Relaxed structures: YNi11Si

One point defect at a time was put into YNi11Si: Si-on-Ni antisite (next to 8 Ni and 2 Si); Si-on-Ni antisite (next to 12 Ni, 1 Si and 1 Y); N interstitial. The perfect cell has 26 atoms. Its lattice was held, and the atoms relaxed.

YNi11Si (C2/m), spin-polarized, relaxed in PBEsol:
{"group": "C2/m", "cell": {"a": 4.606, "b": 11.41, "c": 6.121, "beta": 110.53}, "sites": [["Ni", "2c", 0, 0, 0.5], ["Ni", "4e", 0.25, 0.25, 0], ["Ni", "8j", 0.1042, 0.3885, 0.2266], ["Ni", "8j", 0.1676, 0.1772, 0.3542], ["Si", "2d", 0, 0.5, 0.5], ["Y", "2a", 0, 0, 0]]}

A neutral Si-on-Ni antisite (next to 8 Ni and 2 Si) in YNi11Si (C2/m), 26-atom cell, spin-polarized, relaxed in PBEsol:
26
Lattice="2.303 -5.7049 -0.0027 2.4656 0 5.7288 -6.7462 0 5.7395" pbc="T T T"
Ni 2.333 -3.753 2.04
Ni 0.015 -1.977 2.042
Si -1.07 0 2.867
Ni 0.148 -3.728 3.69
Ni -2.17 -1.952 3.691
Ni 2.439 -4.468 4.414
Ni -2.139 -4.402 4.432
Ni 0.148 -1.257 4.402
Ni -4.452 -1.281 4.451
Ni -3.292 -2.852 5.736
Ni 1.314 -2.852 5.73
Ni 3.61 -2.871 5.73
Ni -0.981 -2.834 5.73
Y -6.711 -0.009 5.713
Y 0.127 -5.696 5.758
Ni -2.132 -4.424 7.02
Ni -4.444 -1.303 7.039
Ni 0.189 -1.237 7.046
Ni 2.48 -4.448 7.059
Ni 0.179 -3.662 7.76
Ni -2.106 -2.021 7.761
Si 1.295 -5.702 8.574
Si -5.413 -0.003 8.626
Ni -3.21 0 8.601
Ni -2.012 -3.684 9.438
Ni -4.297 -2.043 9.44

A neutral Si-on-Ni antisite (next to 8 Ni and 2 Si) in YNi11Si (C2/m), 26-atom cell, spin-polarized, relaxed in r2SCAN (doubtful):
26
Lattice="2.3107 -5.748 0.003 2.4881 0 5.7825 -6.7549 0 5.7707" pbc="T T T"
Ni 2.342 -3.777 2.062
Ni 0.011 -1.994 2.06
Si -1.067 0 2.888
Ni 0.167 -3.754 3.72
Ni -2.164 -1.971 3.718
Ni 2.465 -4.502 4.444
Ni 0.166 -1.276 4.422
Ni -2.129 -4.429 4.456
Ni -4.452 -1.291 4.475
Y 0.153 -5.74 5.806
Ni -3.289 -2.874 5.775
Ni -0.968 -2.86 5.777
Ni 1.333 -2.874 5.781
Ni 3.633 -2.888 5.785
Ni -2.126 -4.457 7.076
Ni 2.499 -4.472 7.14
Ni -4.449 -1.319 7.094
Ni 0.2 -1.246 7.118
Ni 0.193 -3.682 7.832
Ni -2.102 -2.053 7.819
Si -5.417 0 8.675
Ni -3.2 0 8.665
Si -0.983 0 8.655
Ni -1.988 -3.695 9.514
Ni -4.283 -2.066 9.501
Y -4.243 -0.008 11.527

A neutral Si-on-Ni antisite (next to 12 Ni, 1 Si and 1 Y) in YNi11Si (C2/m), 26-atom cell, spin-polarized, relaxed in PBEsol:
26
Lattice="2.303 -5.7049 -0.0027 2.4656 0 5.7288 -6.7462 0 5.7395" pbc="T T T"
Si 2.109 -3.534 2.012
Ni -0.013 -2.032 2.016
Ni 1.305 -5.666 2.785
Si -1.037 -5.697 2.873
Si 1.285 -0.123 2.918
Ni 0.131 -3.689 3.709
Ni -2.137 -2.011 3.714
Ni 2.504 -4.413 4.351
Ni -4.414 -1.273 4.442
Ni -2.126 -4.45 4.463
Ni 0.13 -1.265 4.459
Y 0.163 -5.694 5.742
Ni 1.303 -2.86 5.705
Ni 3.609 -2.858 5.704
Ni -3.304 -2.876 5.771
Ni -0.999 -2.873 5.761
Ni 2.455 -4.437 6.988
Ni 0.162 -1.28 7.03
Ni -4.435 -1.245 7.002
Ni -2.245 -4.41 7.132
Ni 0.189 -3.682 7.77
Ni -2.104 -2.012 7.784
Ni -0.885 -5.696 8.601
Ni -4.251 -2.074 9.393
Ni -1.923 -3.68 9.471
Y -4.273 -0.038 11.449

A neutral Si-on-Ni antisite (next to 12 Ni, 1 Si and 1 Y) in YNi11Si (C2/m), 26-atom cell, spin-polarized, relaxed in r2SCAN (doubtful):
26
Lattice="2.3107 -5.748 0.003 2.4881 0 5.7825 -6.7549 0 5.7707" pbc="T T T"
Si 2.125 -3.569 2.03
Ni -0.017 -2.052 2.038
Ni 1.307 -5.707 2.823
Si -1.034 -5.733 2.89
Si 1.292 -0.132 2.941
Ni 0.144 -3.702 3.745
Ni -2.125 -2.037 3.741
Ni 2.538 -4.436 4.376
Ni -2.114 -4.471 4.482
Ni -4.41 -1.285 4.457
Ni 0.143 -1.283 4.491
Y 0.179 -5.734 5.789
Ni -3.308 -2.904 5.812
Ni -0.993 -2.894 5.809
Ni 1.324 -2.883 5.762
Ni 3.632 -2.874 5.759
Y 2.493 -0.044 5.762
Ni 2.484 -4.457 7.07
Ni -4.438 -1.266 7.054
Ni 0.173 -1.3 7.104
Ni -2.243 -4.44 7.196
Ni 0.2 -3.706 7.835
Ni -2.083 -2.032 7.849
Ni -0.868 -5.74 8.668
Ni -4.251 -2.095 9.446
Ni -1.894 -3.694 9.541

A neutral N interstitial in YNi11Si (C2/m), 26-atom cell, spin-polarized, relaxed in PBEsol:
27
Lattice="2.303 -5.7049 -0.0027 2.4656 0 5.7288 -6.7462 0 5.7395" pbc="T T T"
Ni 2.325 -3.679 2.041
Ni 0.017 -2.026 2.036
Ni -1.054 0 2.867
Si 1.245 -0.004 2.932
Ni 0.178 -3.679 3.695
Ni -2.13 -2.026 3.691
Ni -2.105 -4.427 4.397
Ni 2.473 -4.417 4.428
Ni -4.408 -1.274 4.399
Ni 0.173 -1.291 4.431
Y 4.733 -5.703 5.742
Ni -5.574 -2.869 5.735
Ni -3.276 -2.852 5.736
Ni 1.33 -2.852 5.73
Ni -0.977 -2.836 5.736
N -4.427 0 5.737
Y -2.073 -0.002 5.718
Ni 2.487 -4.414 7.03
Ni 0.188 -1.288 7.032
Ni -2.143 -4.431 7.072
Ni -4.446 -1.278 7.074
Ni 0.201 -3.68 7.757
Ni -2.09 -2.025 7.769
Si 1.415 -5.701 8.528
Ni -3.194 0 8.601
Ni -1.996 -3.68 9.431
Ni -4.287 -2.025 9.443

A neutral N interstitial in YNi11Si (C2/m), 26-atom cell, spin-polarized, relaxed in r2SCAN (doubtful):
27
Lattice="2.3107 -5.748 0.003 2.4881 0 5.7825 -6.7549 0 5.7707" pbc="T T T"
Ni 0.01 -2.054 2.05
Ni 2.335 -3.699 2.067
Ni -1.051 0 2.888
Si 1.258 -0.012 2.959
Ni 0.2 -3.694 3.73
Ni -2.126 -2.049 3.713
Ni -2.087 -4.457 4.419
Ni -4.395 -1.29 4.416
Ni 2.506 -4.44 4.458
Ni 0.193 -1.31 4.46
Y 0.235 -5.746 5.766
Ni -5.578 -2.892 5.772
Ni -3.273 -2.874 5.775
Ni -0.968 -2.857 5.779
Ni 1.349 -2.874 5.781
N -4.428 0 5.774
Y 2.463 -0.002 5.797
Ni -2.15 -4.458 7.134
Ni 2.504 -4.439 7.103
Ni -4.458 -1.291 7.132
Ni 0.192 -1.308 7.104
Ni 0.209 -3.698 7.817
Ni -2.088 -2.051 7.826
Si 1.44 -5.736 8.604
Ni -3.184 0 8.665
Ni -1.97 -3.697 9.507
Ni -4.267 -2.05 9.516
